Relaxed structures: InN

Shear strain was applied to InN between [11-20] and [0001]. The strain is the decrease of the right angle between them, in hundredths of a radian. Only the atoms relaxed in the strained cells.

InN (P63mc), +0.75% shear strain between [11-20] and [0001], relaxed in PBEsol:
{"group": "Cc", "cell": {"a": 3.537, "b": 6.126, "c": 5.714, "beta": 90.43}, "sites": [["In", "4a", 0.4994, 0.1667, 0.4994], ["N", "4a", 0.0006, 0.3333, 0.6206]]}

InN (P63mc), +1.5% shear strain between [11-20] and [0001], relaxed in PBEsol:
{"group": "Cc", "cell": {"a": 3.537, "b": 6.126, "c": 5.714, "beta": 90.86}, "sites": [["In", "4a", 0.4988, 0.1667, 0.4994], ["N", "4a", 0.0012, 0.3333, 0.6206]]}

InN (P63mc), +2.25% shear strain between [11-20] and [0001], relaxed in PBEsol:
{"group": "Cc", "cell": {"a": 3.537, "b": 6.126, "c": 5.714, "beta": 91.29}, "sites": [["In", "4a", 0.4982, 0.1667, 0.4994], ["N", "4a", 0.0018, 0.3334, 0.6206]]}
